Computed properties of TiNi5BSi2 (Amm2)

TiNi5BSi2 was built from Ti6BSi2 (P-62m) by replacing 83.3% of the Ti by Ni in an ordered pattern.

VASP relaxed the cell in PBEsol, with PBE PAW potentials (B, Si, Ti_sv, Ni), a 520 eV cutoff, Gaussian smearing of 0.1 eV. A copy was also relaxed with the machine-learned potential MACE-MPA-0.

Computing times, on virtual CPUs of a shared server
Method | k-points | One run
PBEsol (VASP) | 5×5×9 | 1.7 min on 1 CPU
MACE-MPA-0 | n/a | under 1 s on 1 CPU
One run is the wall time to compute the 9-atom cell from scratch, at fixed geometry with those k-points, plus any analysis of its bands, orbitals and charges, which differs between methods.

The density of states is a broadened average over interpolated bands, and can be 20% or more from the value at the Fermi level itself. The properties listed below are for a state with no moment on Ni.

The crystal is orthorhombic (Amm2). Its primitive cell in POSCAR format:
TiNi5BSi2
1.0
6.5052 -0.0756 0
-3.318 5.5959 0
0 0 2.6453
B Si Ni Ti
1 2 5 1
Direct
0.059 0.059 0
0.3149 0.6545 0.5
0.6545 0.3149 0.5
0.2482 0.9889 0.5
0.9889 0.2482 0.5
0.5914 0.9872 0
0.3859 0.3859 0
0.9872 0.5914 0
0.7699 0.7699 0.5

At 0 K, MACE-MPA-0 finds no imaginary vibration in a supercell of 36 atoms.

Method | Formation energy (eV/atom) | Volume per atom (Å³) | Bulk modulus (GPa) | Density of states within 0.4 eV of E_F (states/eV per atom)
PBEsol | −0.512 | 10.63 | n/a | 0.60
MACE-MPA-0 | −0.465 | 10.92 | 187 | n/a

It has no band gap in PBEsol, and the states at the Fermi level are mainly Ni d and Ti d.